MgCo2AsP (Cm)

MgCo2AsP was built from MgCo2P2 (I4/mmm) by replacing 50% of the P by As in an ordered pattern, then rearranging the As and P atoms into a pattern of space group Cm.

Method
r2SCAN: meta-GGA DFT (our DFT code), gave the structure
HSE06: hybrid DFT (our DFT code), at the r2SCAN geometry
PBEsol: plane-wave DFT (our DFT code), relaxed for itself

Computing times, on virtual CPUs of a shared AMD EPYC server
Method | k-points | One run
r2SCAN (our DFT code) | 7×7×7 | 3.6 min on 2 CPUs
r2SCAN (VASP) | 7×7×7 | not given
PBEsol (our DFT code) | 7×7×7 | 3.4 min on 1 CPU
TM (VASP) | 7×7×7 | not given
r2SCAN+rVV10 (our DFT code) | 7×7×7 | 1.9 min on 2 CPUs
HSE06 (our DFT code) | 7×7×7 | 2.3 min on 16 CPUs
HISS (our DFT code) | 7×7×7 | 2.9 min on 16 CPUs
PBEsol+DMFT (w2dynamics) | 8×8×8 | not given
One run is the wall time to compute the 15-atom cell from scratch, at fixed geometry with those k-points, plus any analysis of its bands, orbitals and charges, which differs between methods. DMFT's k-points and times are for primitive cells, which can have fewer atoms, and one run covers its bands and all the iterations of its loop.

The properties listed below are for a state with no moment on Co. The formation energy's elemental references include orthorhombic P. HSE06 tends to make a metal's bands too wide and its moments too large, so a GGA is often nearer to measurement. The density of states is a broadened average over interpolated bands, and can be 20% or more from the value at the Fermi level itself.

Structure
data_MgCo2AsP
_symmetry_space_group_name_H-M 'Cm'
_symmetry_Int_Tables_number 8
_cell_length_a 9.168
_cell_length_b 5.212
_cell_length_c 9.793
_cell_angle_alpha 90
_cell_angle_beta 117.84
_cell_angle_gamma 90
loop_
_atom_site_label
_atom_site_fract_x
_atom_site_fract_y
_atom_site_fract_z
Mg1 0.6519 0 0.3249
Mg2 0.3169 0 0.6652
Mg3 0.9943 0 0.0055
As1 0.2988 0 0.3312
As2 0.9462 0 0.6761
P1 0.6123 0 0.9937
P2 0.3677 0 0.9924
As3 0.019 0 0.3321
P3 0.6945 0 0.6767
Co1 0.3133 0.2497 0.1402
Co2 0.004 0.2528 0.5208
Co3 0.1645 0.2521 0.84

Properties
Formation energy (eV/atom): r2SCAN gives −0.375, PBEsol gives −0.501
Volume per atom (Å³): r2SCAN gives 13.79, PBEsol gives 13.71
Density of states within 0.4 eV of E_F (states/eV per atom): r2SCAN gives 0.52, HSE06 gives 0.34, PBEsol gives 0.55

It has no band gap in r2SCAN, and the states at the Fermi level are mainly Co d. It has none in HSE06 or HISS either. Dynamical mean-field theory (PBEsol+DMFT in w2dynamics; U = 7.3 eV and J = 0.88 eV on Co d; a static U of 2 eV on As p and 2 eV on P p) describes the paramagnet at 600 K. Such results depend on U and J, and some true Mott insulators stay metals. The paramagnet is a Fermi liquid. It has a mass enhancement of 1.3 and no large unscreened d moment.

Stability
At 0 K, the machine-learned potential PET-OMat-S finds no imaginary vibration in a supercell of 60 atoms. In r2SCAN another ordering, of space group Fmm2, lies 23 meV/atom lower.